Crystal record: BaTlO6I (P312)

The starting structure is a calculated one, made by putting other elements into a structure from the Materials Project or the Crystallography Open Database and relaxing it with the learned potential PET-OMat.

r2SCAN: meta-GGA DFT (our DFT code), gave the structure
HSE06: hybrid DFT (our DFT code), relaxed for itself
PBEsol: plane-wave DFT (our DFT code), relaxed for itself
HISS+SOC: hybrid DFT (our DFT code), relaxed for itself

Computing times, on virtual CPUs of a shared AMD EPYC server
Method | k-points | One run
r2SCAN (our DFT code) | 5×5×4 | 37 s on 1 CPU
r2SCAN (VASP) | 5×5×4 | not given
PBEsol (our DFT code) | 5×5×4 | 26 s on 1 CPU
OFR2 (VASP) | 5×5×4 | not given
r2SCAN+rVV10 (VASP) | 5×5×4 | not given
HSE06 (our DFT code) | 5×5×4 | 73 s on 2 CPUs
HISS+SOC (our DFT code) | 5×5×4 | 2.2 min on 8 CPUs
One run is the wall time to compute the 9-atom cell from scratch, at fixed geometry with those k-points, plus any analysis of its bands, orbitals and charges, which differs between methods.

The formation energy's elemental references include the I2 molecule. HISS is a doubly range-separated hybrid on PBE, with exact exchange only at middle range.

The crystal is trigonal (P312). Its primitive cell in extended XYZ format, in Å:
9
Lattice="5.5742 0 0 -2.7871 4.8274 0 0 0 5.6058" pbc="T T T"
O 1.945 0.319 4.504
O 4.325 1.525 4.504
O 2.091 2.983 4.504
O 3.483 2.983 1.102
O 3.629 0.319 1.102
O 1.249 1.525 1.102
I 2.787 1.609 0
Ba 0 3.218 2.803
Tl 0 0 0

Ba has 6 O at 2.71 Å; Tl has 6 O at 2.26 Å; I has 6 O at 1.89 Å.

At 0 K, r2SCAN finds no imaginary vibration at the zone centre.

Property | r2SCAN | HSE06 | PBEsol | HISS+SOC
Band gap (eV) | 2.24 | 3.38 | 1.73 | 4.38
Formation energy (eV/atom) | −1.230 | −1.075 | −1.202 | n/a
Volume per atom (Å³) | 16.76 | 16.66 | 16.59 | 16.37
Bulk modulus (GPa) | n/a | 80 | 77 | n/a
Harmonic-mean electron mass (m_e) | 0.476 | 0.458 | 0.465 | 0.469
Shear modulus (GPa) | n/a | 31 | 28 | n/a
Debye temperature from elasticity (K) | n/a | 291 | 279 | n/a

In r2SCAN the gap is nearly direct; the valence edge is mainly O p.